Computed properties of Ti2Nb2C3 (I4/mmm)

This crystal was built from Ti2W2C3 (I4/mmm; itself made from Nb4N3 by substitution) by replacing W by Nb.

How was it computed?
Structure relaxed by r2SCAN in our DFT code. Also run on that structure: the hybrid HSE06 (our DFT code). Relaxed separately: PBEsol (our DFT code).

Computing times, on virtual CPUs of a shared AMD EPYC server
Method | k-points | One run
r2SCAN (our DFT code) | 12×12×12 | 64 s on 1 CPU
PBEsol (our DFT code) | 12×12×12 | 41 s on 1 CPU
MS-B86bl (VASP) | 12×12×12 | not given
LAK (VASP) | 12×12×12 | not given
HSE06 (our DFT code) | 10×10×10 | 62 s on 8 CPUs
One run is the wall time to compute the 7-atom cell from scratch, at fixed geometry with those k-points, plus any analysis of its bands, orbitals and charges, which differs between methods.

The formation energy's elemental references include diamond-cubic C. The resistivity is only the part that phonons cause in a perfect, ordered crystal, by the Boltzmann equation with harmonic phonons and no thermal expansion. In tests, half of 74 compounds measured 1.1 to 2 times r2SCAN's value, or 1.2 to 2.1 times PBEsol's, in part from their defects. A quarter measured more, carbides often several times as much, and a few about a third less than was computed. The mean over directions is the inverse of the mean conductivity, and is near a polycrystal's value. HSE06 tends to make a metal's bands too wide and its moments too large, so a GGA is often nearer to measurement. The density of states is a broadened average over interpolated bands, and can be 20% or more from the value at the Fermi level itself.

Where are the atoms?
{"space_group": "I4/mmm (No. 139)", "abc_angstrom": [4.404, 4.404, 8.819], "angles": [90, 90, 90], "sites": [["C", "4d", 0, 0.5, 0.25], ["C", "2a", 0, 0, 0], ["Ti", "4c", 0, 0.5, 0], ["Nb", "4e", 0, 0, 0.2343]]}

What does the calculation predict?
Property | r2SCAN | HSE06 | PBEsol
Formation energy (eV/atom) | −0.791 | n/a | −0.720
Volume per atom (Å³) | 12.22 | n/a | 11.95
Resistivity from phonons at 300 K (mean over directions), in μΩ cm | 32.1 | n/a | 28.0
Bulk modulus (GPa) | n/a | n/a | 243
Density of states at E_F (states/eV per atom) | 0.57 | 0.44 | 0.58

It has no band gap in r2SCAN, and the states at the Fermi level are mainly Ti d and Nb d. It has none in HSE06 either.

What is known of its stability?
At 0 K, r2SCAN finds no imaginary vibration in a supercell of 448 atoms.